Triclinic MgZn5S2Se2Te2 from first principles

MgZn5S2Se2Te2 was built from Zn3SSeTe (Cm; itself made from ZnSe by substitution) by replacing 16.7% of the Zn by Mg in an ordered pattern.

How was it computed?
The geometry is from r2SCAN (500 eV cutoff). Single-point runs followed with the hybrid HSE06. Values from PBEsol follow a separate relaxation.

Computing times, on virtual CPUs of a shared Intel Xeon server
Method | k-points | One run
r2SCAN | 5×4×4 | 3.2 min on 2 CPUs
PBEsol | 5×4×4 | 4.4 min on 2 CPUs
r2SCAN+D4 | 5×4×4 | 3.3 min on 1 CPU
HSE06 | 3×2×3 | 1.8 min on 2 CPUs
One run is the wall time to compute the 12-atom cell from scratch, at fixed geometry with those k-points, plus any analysis of its bands, orbitals and charges, which differs between methods.

Spin-orbit coupling is left out of the properties listed below, though the crystal holds Te. The formation energy's elemental references include the S8 molecule.

Where are the atoms?
The crystal is triclinic, P1 (No. 1), with a = 7.039 Å, b = 7.039 Å, c = 7.092 Å, α = 60.3°, β = 80.6°, γ = 70.7°. Its sites are S (0.129, 0.308, 0.647), (0.625, 0.791, 0.664); Mg (0.024, 0.031, 0.988); Zn (0.513, 0.518, 0.987), (0.985, 0.663, 0.652), (0.489, 0.162, 0.646), (0.499, 0.812, 0.366), (0.997, 0.320, 0.360); Se (0.127, 0.952, 0.355), (0.624, 0.454, 0.337); Te (0.615, 0.120, 0.999), (0.122, 0.618, 0.999).

What does the calculation predict?
Property | r2SCAN | HSE06 | PBEsol
Band gap (eV) | 1.64 | 2.10 | 1.05
Formation energy (eV/atom) | −0.853 | n/a | −0.675
Volume per atom (Å³) | 24.01 | n/a | 23.56
Mean static permittivity | 9.4 | n/a | n/a

In r2SCAN the gap is direct in this ordered cell; the valence edge is mainly Te p.

What is known of its stability?
At 0 K, r2SCAN finds no imaginary vibration at the zone centre. Its r2SCAN energy of mixing from Zn3SSeTe and Mg3SSeTe in the Cm structure is +19 meV/atom.